Relaxed structures: CaYNi2As2

In CaYNi2As2, every Y atom was replaced by Sc, La or Lu. Each began in the structure of CaYNi2As2, and the atoms and the lattice relaxed within its symmetry.

CaScNi2As2 (P-3m1), unstable to distortion according to a learned potential, relaxed in PBEsol:
{"group": "P-3m1", "cell": {"a": 3.967, "c": 7.528}, "sites": [["As", "2d", "1/3", "2/3", 0.7309], ["Ca", "1a", 0, 0, 0], ["Ni", "2d", "1/3", "2/3", 0.2836], ["Sc", "1b", 0, 0, 0.5]]}

CaLaNi2As2 (P-3m1), relaxed in PBEsol:
{"group": "P-3m1", "cell": {"a": 4.047, "c": 8.177}, "sites": [["As", "2d", "1/3", "2/3", 0.7555], ["Ca", "1a", 0, 0, 0], ["La", "1b", 0, 0, 0.5], ["Ni", "2d", "1/3", "2/3", 0.25]]}

CaLuNi2As2 (P-3m1), relaxed in PBEsol:
{"group": "P-3m1", "cell": {"a": 3.972, "c": 7.824}, "sites": [["As", "2d", "1/3", "2/3", 0.7402], ["Ca", "1a", 0, 0, 0], ["Lu", "1b", 0, 0, 0.5], ["Ni", "2d", "1/3", "2/3", 0.2709]]}

CaScNi2As2 (P-3m1), held on the lattice of CaYNi2As2, relaxed in r2SCAN:
{"group": "P-3m1", "cell": {"a": 4.009, "c": 8.065}, "sites": [["As", "2d", "1/3", "2/3", 0.7308], ["Ca", "1a", 0, 0, 0], ["Ni", "2d", "1/3", "2/3", 0.2826], ["Sc", "1b", 0, 0, 0.5]]}

CaScNi2As2 (P-3m1), held on the lattice of CaYNi2As2, relaxed in PBEsol:
{"group": "P-3m1", "cell": {"a": 3.988, "c": 7.948}, "sites": [["As", "2d", "1/3", "2/3", 0.7293], ["Ca", "1a", 0, 0, 0], ["Ni", "2d", "1/3", "2/3", 0.2832], ["Sc", "1b", 0, 0, 0.5]]}
